Tetragonal VMoCo2Si2 from first principles

This crystal was built from VCoSi (F-43m; itself made from CoSi2 by substitution) by replacing 50% of the V by Mo in an ordered pattern.

The geometry is from PBE (Quantum ESPRESSO, 40 Ry cutoff) under symmetry constraints. Values from the machine-learned potential SevenNet-l3i5 follow a separate relaxation.

Computing times, on virtual CPUs of a shared server
Method | k-points | One run
PBE (Quantum ESPRESSO) | 10×10×7 | 2.2 min on 2 CPUs
LAK (VASP) | 10×10×7 | not given
SevenNet-l3i5 | n/a | under 1 s on 1 CPU
One run is the wall time to compute the 6-atom cell from scratch, at fixed geometry with those k-points, plus any analysis of its bands, orbitals and charges, which differs between methods.

The density of states is a broadened average over interpolated bands, and can be 20% or more from the value at the Fermi level itself. The orbitals' densities at the program's own Fermi level add up to more than the PBE density of states. Two such values in three are over 10% too low, and some by half. The properties listed below are for a state with no moment on Co. The k-mesh alone can make changes of about 3% in the density of states, so its trend here is hardly resolved.

data_VMoCo2Si2
_symmetry_space_group_name_H-M 'P-4m2'
_symmetry_Int_Tables_number 115
_cell_length_a 3.876
_cell_length_b 3.876
_cell_length_c 5.487
_cell_angle_alpha 90
_cell_angle_beta 90
_cell_angle_gamma 90
loop_
_atom_site_label
_atom_site_fract_x
_atom_site_fract_y
_atom_site_fract_z
Si1 0.5 0.5 0.5
Si2 0 0 0
Mo1 0.5 0.5 0
V1 0 0 0.5
Co1 0 0.5 0.2536

Property | Method and value
Formation energy (eV/atom) | PBE gives −0.370, SevenNet-l3i5 gives −0.356
Volume per atom (Å³) | PBE gives 13.74, SevenNet-l3i5 gives 13.82
Bulk modulus (GPa) | SevenNet-l3i5 gives 192
Density of states at E_F (states/eV per atom) | PBE gives 0.96

It has no band gap in PBE, and the states at the Fermi level are mainly V d, Mo d and Co d.

At 0 K, SevenNet-l3i5 finds no imaginary vibration in a supercell of 48 atoms.